Crystal record: HfZrMo4N6 (C2/m)

HfZrMo4N6 was derived from HfZrTi4N6 (C2/m; itself made from TiN by substitution) by replacing Ti by Mo.

Structure relaxed by PBEsol in the program Quantum ESPRESSO. Relaxed separately: the machine-learned potential PET-OMat-S and r2SCAN (VASP).

Computing times, on virtual CPUs of a shared server
Method | k-points | One run
PBEsol (Quantum ESPRESSO) | 8×8×5 | 3.3 min on 8 CPUs
r2SCAN (VASP) | 8×8×5 | not given
PET-OMat-S | n/a | under 1 s on 1 CPU
One run is the wall time to compute the 12-atom cell from scratch, at fixed geometry with those k-points, plus any analysis of its bands, orbitals and charges, which differs between methods.

A machine-learned potential finds that this structure, once disturbed, distorts and gains at least 63 meV per atom. The density of states is a broadened average over interpolated bands, and can be 20% or more from the value at the Fermi level itself.

The crystal is monoclinic (C2/m). Its primitive cell in fractional coordinates:
a, b, c = 5.475, 5.475, 6.109 Å; α, β, γ = 106.23°, 106.23°, 46.79°
N 0.5 0.5 0.5
N 0.5 0.5 0
N 0.8403 0.8403 0.1675
N 0.1587 0.1587 0.327
N 0.8413 0.8413 0.673
N 0.1597 0.1597 0.8325
Mo 0.3105 0.3105 0.6536
Mo 0.6883 0.6883 0.842
Mo 0.3117 0.3117 0.158
Mo 0.6895 0.6895 0.3464
Zr 0 0 0.5
Hf 0 0 0

At 0 K, PET-OMat-S finds it unstable, with imaginary vibration at the zone centre (down to 190i cm⁻¹).

Formation energy (eV/atom): PBEsol gives −0.863, PET-OMat-S gives −0.750
Volume per atom (Å³): PBEsol gives 10.59, PET-OMat-S gives 10.94, r2SCAN gives 10.87
Density of states within 0.4 eV of E_F (states/eV per atom): PBEsol gives 0.50, r2SCAN gives 0.45

It has no band gap in PBEsol, and the states at the Fermi level are mainly Mo d.